Relaxed structures from a DFT study of Sb on Al's site in AlAs (F-43m)

They can include metastable forms and reference structures, such as a clean host or a free molecule. Learned potentials proposed many of the starting structures, and made any amorphous part.

A periodic cell (Al63As64Sb), relaxed in r2SCAN:
128
Lattice="-11.3574 0 11.3574 0 11.3574 11.3574 -11.3574 11.3574 0" pbc="T T T"
Al -2.836 2.827 0.047
Al -5.653 5.643 0.01
Sb -11.256 11.232 0.103
Al -2.846 5.685 2.847
Al -2.918 0.003 2.917
Al -0.012 2.89 2.896
As -7.109 7.104 4.248
As -9.958 9.945 4.242
As -4.264 4.261 4.259
As -12.787 12.779 4.264
Al -2.845 2.842 5.686
Al -11.348 5.643 5.705
Al -5.686 5.682 5.671
Al -8.532 8.523 5.664
Al -2.843 8.506 5.67
Al -17.03 11.347 5.686
Al -5.656 11.336 5.702
Al -11.366 11.356 5.683
Al -8.507 14.182 5.695
Al -11.356 17.019 5.682
As -7.098 4.261 7.093
As -9.936 7.099 7.097
As -4.263 7.095 7.095
As -12.777 9.93 7.104
As -7.105 9.928 7.098
As -15.614 12.777 7.1
As -9.939 12.768 7.105
As -12.782 15.613 7.104
Al -8.441 0.004 8.44
Al -11.311 2.828 8.521
Al -5.671 2.842 8.511
Al -14.178 5.651 8.537
Al -8.51 5.685 8.511
Al -2.839 5.678 8.519
Al -11.355 8.511 8.522
Al -5.688 8.506 8.515
Al -8.519 11.346 8.523
Al -2.834 11.306 8.524
Al -14.197 11.354 8.518
Al -11.36 14.191 8.52
Al -5.663 14.168 8.537
Al -8.503 17.01 8.522
As -9.923 4.269 9.94
As -12.769 7.09 9.947
As -7.096 7.092 9.944
As -15.611 9.93 9.938
As -9.936 9.928 9.945
As -4.271 9.918 9.947
As -18.449 12.78 9.927
As -12.776 12.771 9.939
As -7.099 12.761 9.949
As -15.611 15.613 9.933
As -9.938 15.608 9.941
As -12.778 18.465 9.938
Al -8.46 2.891 11.344
Al -17.032 11.356 11.349
Al -11.347 5.677 11.368
Al -14.193 8.511 11.36
Al -8.514 8.508 11.364
Al -5.683 11.341 11.372
Al -11.356 11.35 11.359
Al -14.195 14.191 11.356
Al -8.52 14.188 11.362
Al -17.033 17.019 11.359
Al -11.363 17.032 11.353
Al -14.26 19.813 11.368
As -12.775 4.268 12.791
As -15.618 7.099 12.778
As -9.925 7.087 12.79
As -18.473 9.945 12.758
As -12.77 9.928 12.779
As -7.093 9.919 12.792
As -15.61 12.768 12.776
As -9.935 12.765 12.781
As -4.275 12.771 12.796
As -18.423 15.621 12.794
As -12.774 15.608 12.777
As -7.108 15.617 12.781
As -15.639 18.405 12.795
As -9.957 18.484 12.758
As -21.132 13 12.937
As -13.041 21.124 12.985
Al -17.051 8.523 14.183
Al -11.351 8.508 14.201
Al -14.192 11.346 14.196
Al -8.513 11.348 14.202
Al -19.842 11.368 14.23
Al -17.02 14.182 14.209
Al -11.353 14.188 14.196
Al -5.693 14.2 14.205
Al -19.863 17.021 14.21
Al -14.193 17.01 14.212
Al -8.536 17.053 14.18
Al -11.395 19.834 14.239
Al -17.032 19.853 14.211
As -12.771 7.092 15.619
As -15.617 9.928 15.61
As -9.923 9.919 15.621
As -12.766 12.761 15.617
As -7.096 12.769 15.619
As -21.279 15.621 15.649
As -15.601 15.589 15.637
As -9.934 15.616 15.607
As -18.441 18.431 15.632
As -18.419 12.765 15.654
As -12.776 18.403 15.662
As -15.642 21.267 15.66
Al -11.343 11.341 17.032
Al -8.51 14.2 17.022
Al -19.862 19.853 17.041
Al -14.179 14.168 17.052
Al -17.021 17.011 17.052
Al -14.194 19.852 17.053
As -12.768 9.918 18.445
As -9.92 12.771 18.44
As -21.279 18.406 18.435
As -18.414 21.268 18.432
As -15.595 12.752 18.478
As -18.436 15.589 18.472
As -12.762 15.583 18.48
As -15.598 18.426 18.474
Al -22.705 19.815 19.815
Al -17.019 19.853 19.879
As -21.087 21.126 21.035
As -12.806 12.809 21.266
As -15.592 15.582 21.311
As -18.411 18.403 21.296
Al -19.832 19.833 22.678

A periodic cell (Al26As27Sb, charge -1, atomic moments summing to 0.5 μB), relaxed in r2SCAN:
54
Lattice="-8.5181 0 8.5181 0 8.5181 8.5181 -8.5181 8.5181 0" pbc="T T T"
Sb -0.585 0.557 0.601
Al -5.632 8.464 2.832
Al -8.514 11.351 2.836
As -4.234 4.215 4.224
As -7.093 7.06 4.219
As -9.921 9.885 4.233
Al -5.652 5.645 5.633
Al -2.837 8.446 5.636
Al -11.324 11.301 5.647
Al -8.509 8.476 5.658
Al -5.675 11.336 5.676
As -12.749 9.889 7.049
As -7.061 4.235 7.062
As -4.24 7.048 7.083
As -9.923 7.054 7.075
As -7.089 9.891 7.083
As -9.912 12.731 7.061
Al -14.111 11.348 8.444
Al -8.493 5.647 8.493
Al -11.348 8.479 8.499
Al -5.666 8.473 8.504
Al -8.511 11.318 8.507
Al -2.844 11.347 8.517
Al -11.375 14.081 8.471
As -9.919 4.256 9.914
As -12.77 7.057 9.912
As -7.075 7.052 9.926
As -9.923 9.889 9.926
As -4.249 9.886 9.919
As -12.761 12.72 9.927
As -7.075 12.738 9.909
As -15.366 10.121 10.064
As -10.134 15.323 10.095
Al -11.335 5.656 11.331
Al -5.663 11.304 11.322
Al -8.5 8.476 11.352
Al -11.342 11.299 11.353
Al -14.183 14.138 11.361
Al -8.493 14.097 11.36
Al -11.384 16.971 11.373
As -9.914 7.051 12.769
As -12.777 9.894 12.787
As -7.055 9.886 12.755
As -9.922 12.725 12.777
As -15.623 12.768 12.798
As -12.804 15.57 12.803
Al -8.447 11.335 14.131
Al -11.364 14.142 14.189
Al -14.243 16.922 14.245
Al -16.954 14.229 14.256
As -10.069 10.087 15.389
As -12.802 12.77 15.627
As -15.722 15.721 15.715
Al -14.261 14.234 16.956

A periodic cell (Al26As27Sb, charge +2), relaxed in HSE06:
54
Lattice="-8.5181 0 8.5181 0 8.5181 8.5181 -8.5181 8.5181 0" pbc="T T T"
Al -2.893 2.891 0.042
Al -5.648 5.643 0.066
Al -5.668 2.822 2.846
Al -2.841 5.651 2.845
Al -2.869 0.043 2.874
Al -0.044 2.886 2.893
Al -8.448 5.642 2.873
Al -5.627 8.445 2.892
As -4.256 4.242 4.262
As -7.09 7.093 4.285
As -9.927 9.93 4.271
Al -5.647 0.045 5.648
Al -8.473 2.889 5.624
Al -0.063 5.642 5.648
Al -2.894 8.45 5.622
Al -11.352 5.702 5.683
Al -5.67 5.652 5.68
Al -8.513 8.514 5.697
Al -11.36 11.342 5.678
Al -5.696 11.358 5.693
As -7.105 4.263 7.106
As -9.936 7.102 7.101
As -4.275 7.097 7.097
As -12.768 9.931 7.109
As -7.097 9.939 7.099
As -9.938 12.755 7.1
Sb -8.521 0.045 8.512
Al -5.629 2.884 8.477
Al -2.868 5.643 8.46
Al -8.518 5.692 8.518
Al -11.343 8.514 8.522
Al -5.692 8.515 8.516
Al -8.516 11.339 8.52
As -9.93 4.263 9.93
As -12.755 7.093 9.944
As -7.101 7.104 9.934
As -9.939 9.939 9.937
As -4.264 9.93 9.928
As -7.093 12.752 9.942
As -15.514 10.02 10.045
As -12.768 12.798 9.952
As -9.987 15.549 9.998
Al -8.521 8.516 11.341
Al -11.344 11.358 11.339
Al -5.684 5.7 11.351
As -9.941 7.096 12.757
As -7.107 9.931 12.767
As -12.781 9.973 12.773
As -15.601 12.8 12.787
As -9.955 12.8 12.763
As -12.779 15.62 12.777
As -10.048 10.031 15.504
As -12.791 12.802 15.598
As -15.56 15.547 15.561

A periodic cell (Al26As27Sb), relaxed in HSE06:
54
Lattice="-8.5181 0 8.5181 0 8.5181 8.5181 -8.5181 8.5181 0" pbc="T T T"
Al -2.777 2.767 0.033
Sb -8.245 8.229 0.269
Al -0.039 2.895 2.872
As -4.289 4.298 4.226
As -7.143 7.137 4.222
As -9.977 9.966 4.253
Al -5.714 5.713 5.64
Al -8.483 2.771 5.739
Al -2.855 2.892 5.661
Al -8.548 8.544 5.668
Al -2.78 8.472 5.74
Al -5.653 11.34 5.694
As -7.105 4.29 7.085
As -9.954 7.109 7.083
As -4.292 7.099 7.096
As -12.778 9.969 7.061
As -7.119 9.953 7.093
As -9.952 12.833 7.087
Al -5.644 2.899 8.476
Al -8.53 5.696 8.508
Al -2.917 5.654 8.524
Al -11.366 8.544 8.49
Al -5.703 8.527 8.514
Al -8.541 11.386 8.496
As -9.952 4.286 9.932
As -12.811 7.134 9.894
As -7.101 7.095 9.935
As -9.944 9.955 9.919
As -4.308 9.973 9.932
As -7.148 12.862 9.886
As -12.778 12.746 9.959
As -15.478 10.174 10.07
As -10.246 15.518 10.132
Al -11.392 5.714 11.324
Al -8.523 8.526 11.333
Al -5.729 11.428 11.309
Al -14.168 8.549 11.384
Al -2.96 8.565 11.418
Al -11.344 11.343 11.383
Al -14.204 14.18 11.353
Al -8.593 14.193 11.381
As -9.938 7.1 12.749
As -7.105 9.97 12.729
As -12.715 9.91 12.839
As -15.597 12.744 12.781
As -9.911 12.715 12.841
As -12.781 15.577 12.777
Al -8.512 5.654 14.125
Al -5.617 8.57 14.08
Al -11.354 14.166 14.2
As -15.419 15.521 15.312
As -12.712 12.712 15.643
As -9.807 9.797 15.742
Al -14.169 14.19 16.961

A periodic cell (Al26As27Sb, charge -1, net moment 1 μB), relaxed in HSE06:
54
Lattice="-8.5181 0 8.5181 0 8.5181 8.5181 -8.5181 8.5181 0" pbc="T T T"
Sb -8.015 7.91 0.492
Al -0.052 2.881 2.83
As -4.284 4.301 4.234
As -7.132 7.131 4.249
As -9.973 9.97 4.253
Al -2.849 2.898 5.668
Al -5.705 5.717 5.664
Al -8.545 8.541 5.671
As -7.125 4.281 7.061
As -9.961 7.108 7.075
As -4.271 7.133 7.08
As -12.781 9.972 7.064
As -7.115 9.961 7.084
As -9.943 12.841 7.095
Al -5.685 2.885 8.466
Al -8.535 5.687 8.502
Al -2.917 5.678 8.519
Al -11.364 8.541 8.492
Al -5.691 8.538 8.512
Al -8.534 11.381 8.503
As -9.974 4.28 9.911
As -12.786 7.129 9.905
As -7.117 7.115 9.921
As -9.951 9.961 9.922
As -4.289 9.999 9.908
As -12.805 12.757 9.931
As -7.136 12.835 9.899
As -15.496 10.117 10.054
As -10.239 15.483 10.172
Al -11.37 5.716 11.333
Al -5.704 5.676 11.336
Al -8.525 8.539 11.347
Al -5.721 11.409 11.316
Al -14.181 8.531 11.372
Al -2.952 8.584 11.392
Al -11.368 11.362 11.375
Al -8.563 14.198 11.38
As -7.129 10 12.749
As -9.957 7.133 12.768
As -12.741 9.918 12.812
As -9.929 12.737 12.816
As -15.626 12.753 12.75
As -12.803 15.609 12.751
Al -8.519 5.676 14.121
Al -5.641 8.586 14.084
Al -14.179 11.361 14.187
Al -11.378 14.177 14.176
Al -11.273 8.587 14.284
Al -8.591 11.289 14.274
As -15.375 15.479 15.311
As -12.736 12.735 15.625
As -9.773 9.8 15.785
Al -11.282 11.288 16.964
Al -14.171 14.195 16.992

A periodic cell (Al26As27Sb, charge -2), relaxed in HSE06:
54
Lattice="-8.5181 0 8.5181 0 8.5181 8.5181 -8.5181 8.5181 0" pbc="T T T"
Al -2.777 2.802 0.027
Al -5.718 2.925 2.802
Al -8.577 5.686 2.898
Al -2.911 0.113 2.953
As -7.107 7.137 4.226
As -4.264 4.293 4.255
As -9.905 10.02 4.255
Al -5.571 0.109 5.614
Al -8.49 2.795 5.748
Al -11.343 5.663 5.688
Al -5.708 5.709 5.67
Al -8.531 8.54 5.664
Al -2.829 8.511 5.692
Al -11.341 11.383 5.694
As -7.076 4.265 7.11
As -9.929 7.113 7.106
As -4.288 7.113 7.095
As -12.777 10.019 7.128
As -7.1 9.952 7.1
As -9.935 12.803 7.099
Sb -8.869 16.178 8.202
Al -14.143 5.69 8.454
Al -8.51 5.675 8.524
Al -2.829 5.728 8.504
Al -11.37 8.541 8.504
Al -5.687 8.526 8.527
Al -8.533 11.371 8.504
Al -14.267 11.333 8.633
As -15.767 9.86 9.777
As -12.807 7.135 9.926
As -9.936 9.952 9.938
As -12.784 12.773 9.908
As -7.144 12.876 9.89
As -9.926 4.267 9.96
As -7.083 7.097 9.955
As -4.29 9.985 9.95
As -10.354 15.422 10.338
Al -11.365 5.71 11.332
Al -14.288 8.62 11.261
Al -16.919 11.331 11.28
Al -8.51 8.527 11.353
Al -11.383 11.368 11.361
Al -14.166 14.177 11.384
As -7.085 9.983 12.749
As -9.94 7.114 12.752
As -12.791 9.912 12.764
As -9.918 12.705 12.841
As -15.639 12.769 12.767
As -12.753 15.63 12.806
Al -8.525 5.719 14.199
Al -14.191 11.366 14.174
As -15.25 15.447 15.225
As -9.92 9.887 15.64
As -12.715 12.713 15.633

A periodic cell (Al26As27Sb, charge +2), relaxed in DD-RSH-CAM:
54
Lattice="-8.5181 0 8.5181 0 8.5181 8.5181 -8.5181 8.5181 0" pbc="T T T"
Al -2.893 2.89 0.041
Al -5.649 5.643 0.066
Al -5.668 2.822 2.846
Al -2.84 5.65 2.845
Al -2.868 0.042 2.873
Al -0.043 2.885 2.892
Al -8.448 5.643 2.872
Al -5.627 8.445 2.892
As -4.256 4.242 4.262
As -7.091 7.093 4.285
As -9.927 9.93 4.271
Al -5.648 0.044 5.649
Al -8.473 2.888 5.625
Al -0.063 5.643 5.649
Al -2.894 8.451 5.622
Al -11.352 5.702 5.683
Al -5.67 5.651 5.68
Al -8.513 8.514 5.696
Al -11.36 11.341 5.678
Al -5.696 11.358 5.693
As -7.105 4.263 7.107
As -9.936 7.103 7.101
As -4.275 7.097 7.097
As -12.768 9.931 7.109
As -7.097 9.939 7.099
As -9.938 12.755 7.1
Sb -8.521 0.045 8.512
Al -5.63 2.883 8.478
Al -2.867 5.644 8.46
Al -8.518 5.692 8.518
Al -11.343 8.514 8.522
Al -5.692 8.515 8.516
Al -8.516 11.339 8.52
As -9.929 4.263 9.93
As -12.755 7.093 9.944
As -7.101 7.104 9.934
As -9.939 9.94 9.937
As -4.263 9.93 9.928
As -7.093 12.752 9.942
As -15.513 10.02 10.046
As -12.768 12.798 9.952
As -9.987 15.549 9.998
Al -8.521 8.515 11.341
Al -11.344 11.358 11.339
Al -5.684 5.7 11.351
As -9.941 7.096 12.756
As -7.107 9.931 12.767
As -12.781 9.973 12.773
As -15.601 12.8 12.787
As -9.955 12.801 12.763
As -12.779 15.621 12.777
As -10.049 10.032 15.504
As -12.792 12.803 15.597
As -15.56 15.547 15.561

A periodic cell (Al26As27Sb), relaxed in DD-RSH-CAM:
54
Lattice="-8.5181 0 8.5181 0 8.5181 8.5181 -8.5181 8.5181 0" pbc="T T T"
Al -2.775 2.765 0.032
Sb -8.237 8.22 0.277
Al -0.041 2.896 2.872
As -4.289 4.298 4.226
As -7.144 7.138 4.222
As -9.977 9.966 4.253
Al -5.714 5.713 5.639
Al -8.484 2.769 5.741
Al -2.855 2.892 5.661
Al -8.548 8.544 5.669
Al -2.779 8.473 5.741
Al -5.653 11.34 5.695
As -7.106 4.291 7.083
As -9.954 7.108 7.082
As -4.292 7.1 7.095
As -12.777 9.969 7.061
As -7.118 9.953 7.093
As -9.952 12.833 7.087
Al -5.644 2.899 8.474
Al -8.53 5.696 8.508
Al -2.918 5.654 8.522
Al -11.366 8.544 8.49
Al -5.703 8.526 8.514
Al -8.541 11.385 8.496
As -9.953 4.287 9.931
As -12.812 7.135 9.893
As -7.1 7.095 9.935
As -9.944 9.955 9.92
As -4.309 9.974 9.931
As -7.149 12.863 9.886
As -12.777 12.746 9.958
As -15.478 10.175 10.069
As -10.247 15.52 10.13
Al -11.392 5.714 11.323
Al -8.523 8.525 11.333
Al -5.73 11.429 11.308
Al -14.169 8.548 11.383
Al -2.962 8.568 11.418
Al -11.343 11.343 11.384
Al -14.204 14.179 11.353
Al -8.592 14.194 11.379
As -9.939 7.101 12.748
As -7.106 9.972 12.729
As -12.715 9.91 12.839
As -15.598 12.744 12.782
As -9.909 12.716 12.84
As -12.782 15.577 12.777
Al -8.514 5.654 14.125
Al -5.617 8.573 14.078
Al -11.354 14.165 14.2
As -15.42 15.523 15.31
As -12.712 12.713 15.644
As -9.801 9.791 15.748
Al -14.171 14.192 16.961

A periodic cell (Al26As27Sb, charge -1, net moment 1 μB), relaxed in DD-RSH-CAM:
54
Lattice="-8.5181 0 8.5181 0 8.5181 8.5181 -8.5181 8.5181 0" pbc="T T T"
Sb -8.016 7.907 0.491
Al -0.053 2.88 2.83
As -4.285 4.301 4.233
As -7.133 7.132 4.249
As -9.973 9.97 4.253
Al -2.848 2.898 5.668
Al -5.705 5.717 5.663
Al -8.545 8.541 5.672
As -7.125 4.282 7.061
As -9.961 7.108 7.075
As -4.271 7.133 7.079
As -12.78 9.972 7.064
As -7.116 9.961 7.084
As -9.943 12.842 7.096
Al -5.685 2.884 8.465
Al -8.535 5.687 8.502
Al -2.917 5.678 8.518
Al -11.364 8.54 8.492
Al -5.691 8.538 8.512
Al -8.534 11.381 8.503
As -9.975 4.281 9.911
As -12.786 7.13 9.904
As -7.117 7.115 9.921
As -9.951 9.961 9.921
As -4.29 10.001 9.907
As -12.805 12.757 9.931
As -7.137 12.838 9.898
As -15.498 10.115 10.052
As -10.239 15.485 10.173
Al -11.371 5.716 11.332
Al -5.704 5.676 11.335
Al -8.525 8.539 11.347
Al -5.722 11.411 11.315
Al -14.181 8.53 11.372
Al -2.954 8.586 11.392
Al -11.368 11.361 11.375
Al -8.562 14.197 11.381
As -7.13 10.002 12.749
As -9.957 7.134 12.768
As -12.74 9.918 12.813
As -9.929 12.736 12.817
As -15.626 12.753 12.75
As -12.804 15.609 12.75
Al -8.521 5.676 14.121
Al -5.64 8.589 14.082
Al -14.179 11.36 14.187
Al -11.378 14.177 14.176
Al -11.271 8.586 14.286
Al -8.591 11.287 14.277
As -15.374 15.48 15.31
As -12.735 12.734 15.625
As -9.766 9.794 15.792
Al -11.279 11.286 16.965
Al -14.171 14.195 16.992

A periodic cell (Al26As27Sb, charge -2), relaxed in DD-RSH-CAM:
54
Lattice="-8.5181 0 8.5181 0 8.5181 8.5181 -8.5181 8.5181 0" pbc="T T T"
Al -2.775 2.801 0.028
Al -5.719 2.926 2.801
Al -8.575 5.685 2.897
Al -2.913 0.118 2.954
As -7.107 7.138 4.226
As -4.264 4.292 4.255
As -9.903 10.022 4.256
Al -5.57 0.114 5.612
Al -8.489 2.794 5.75
Al -11.343 5.662 5.688
Al -5.708 5.709 5.67
Al -8.531 8.54 5.665
Al -2.831 8.511 5.69
Al -11.34 11.385 5.695
As -7.076 4.266 7.11
As -9.929 7.113 7.106
As -4.288 7.114 7.095
As -12.776 10.02 7.129
As -7.1 9.953 7.1
As -9.934 12.807 7.101
Sb -8.86 16.179 8.211
Al -14.144 5.69 8.455
Al -8.51 5.675 8.525
Al -2.832 5.726 8.505
Al -11.369 8.541 8.504
Al -5.687 8.526 8.527
Al -8.533 11.371 8.504
Al -14.269 11.331 8.631
As -15.773 9.852 9.77
As -12.807 7.135 9.926
As -9.936 9.953 9.938
As -4.291 9.986 9.949
As -12.786 12.772 9.907
As -7.146 12.877 9.889
As -9.926 4.268 9.961
As -7.083 7.096 9.955
As -10.355 15.425 10.338
Al -11.366 5.71 11.333
Al -14.29 8.617 11.259
Al -16.92 11.329 11.277
Al -8.509 8.527 11.352
Al -11.383 11.369 11.362
Al -14.165 14.177 11.385
As -7.086 9.985 12.748
As -9.94 7.115 12.752
As -12.793 9.912 12.762
As -9.916 12.705 12.841
As -15.64 12.767 12.766
As -12.752 15.63 12.807
Al -8.525 5.718 14.197
Al -14.191 11.366 14.174
As -15.25 15.451 15.225
As -9.918 9.882 15.643
As -12.715 12.713 15.634

A periodic cell (Al26As27Sb, charge +1, net moment 1 μB), relaxed in HSE06:
54
Lattice="-8.5181 0 8.5181 0 8.5181 8.5181 -8.5181 8.5181 0" pbc="T T T"
Al -2.874 2.871 0.038
Al -5.648 5.648 0.006
Sb -8.504 8.507 0.004
Al -2.857 5.673 2.846
Al -2.896 0.03 2.885
Al -0.044 2.876 2.871
Al -8.508 5.651 2.865
Al -5.653 8.475 2.862
As -4.263 4.245 4.256
As -7.109 7.1 4.26
As -9.941 9.937 4.265
Al -5.631 0.029 5.621
Al -8.477 2.869 5.643
Al -0.018 5.645 5.634
Al -2.869 8.47 5.647
Al -11.356 5.689 5.676
Al -5.672 5.675 5.662
Al -8.522 8.516 5.684
Al -11.352 11.357 5.683
Al -5.69 11.353 5.683
As -7.097 4.283 7.09
As -9.94 7.101 7.095
As -4.271 7.098 7.1
As -12.769 9.937 7.093
As -7.104 9.942 7.096
As -9.935 12.789 7.1
Al -5.647 2.875 8.474
Al -2.88 5.647 8.499
Al -8.522 5.687 8.514
Al -11.351 8.516 8.513
Al -5.692 8.516 8.514
Al -8.521 11.354 8.514
As -9.946 4.282 9.938
As -12.775 7.098 9.926
As -7.103 7.102 9.932
As -9.939 9.941 9.93
As -4.275 9.939 9.933
As -12.788 12.775 9.943
As -7.108 12.791 9.925
As -15.519 10.07 10.036
As -10.099 15.526 10.078
Al -5.685 5.689 11.348
Al -8.521 8.516 11.342
Al -11.351 11.354 11.343
Al -5.689 11.361 11.345
As -9.936 7.096 12.762
As -7.101 9.938 12.758
As -12.777 9.951 12.773
As -15.607 12.775 12.764
As -9.948 12.773 12.781
As -12.781 15.609 12.772
As -15.468 15.517 15.448
As -10.029 10.044 15.525
As -12.77 12.773 15.6

A periodic cell (Al26As27Sb, charge +1, net moment 1 μB), relaxed in DD-RSH-CAM:
54
Lattice="-8.5181 0 8.5181 0 8.5181 8.5181 -8.5181 8.5181 0" pbc="T T T"
Al -2.87 2.865 0.036
Al -5.644 5.65 0.008
Al -2.85 5.675 2.836
Al -2.9 0.037 2.888
Al -0.043 2.874 2.869
Al -8.504 5.652 2.871
Al -5.651 8.482 2.865
As -4.263 4.263 4.254
As -7.105 7.104 4.261
As -9.945 9.945 4.269
Al -5.626 0.035 5.614
Al -8.479 2.868 5.644
Al -0.023 5.648 5.631
Al -2.868 8.475 5.648
Al -2.838 2.854 5.681
Al -11.353 5.68 5.681
Al -5.68 5.675 5.668
Al -8.522 8.521 5.682
Al -5.687 11.346 5.681
As -7.104 4.276 7.096
As -9.941 7.105 7.093
As -4.274 7.102 7.095
As -12.768 9.944 7.091
As -7.105 9.941 7.096
As -9.933 12.792 7.102
Al -5.646 2.876 8.475
Al -2.885 5.649 8.494
Al -8.522 5.693 8.513
Al -11.353 8.521 8.512
Al -5.691 8.521 8.513
Al -8.522 11.353 8.512
Sb -8.503 16.987 8.53
As -9.94 4.276 9.931
As -12.775 7.104 9.927
As -7.102 7.105 9.932
As -9.938 9.94 9.929
As -4.281 9.947 9.935
As -12.781 12.773 9.946
As -7.112 12.794 9.92
As -15.525 10.055 10.027
As -10.104 15.517 10.085
Al -5.69 5.681 11.345
Al -8.521 8.52 11.343
Al -11.353 11.346 11.347
Al -5.689 11.376 11.346
As -9.94 7.101 12.76
As -12.776 9.947 12.776
As -7.099 9.945 12.755
As -15.608 12.77 12.77
As -9.95 12.769 12.777
As -12.779 15.596 12.77
As -15.466 15.517 15.446
As -10.015 10.025 15.535
As -12.773 12.767 15.601
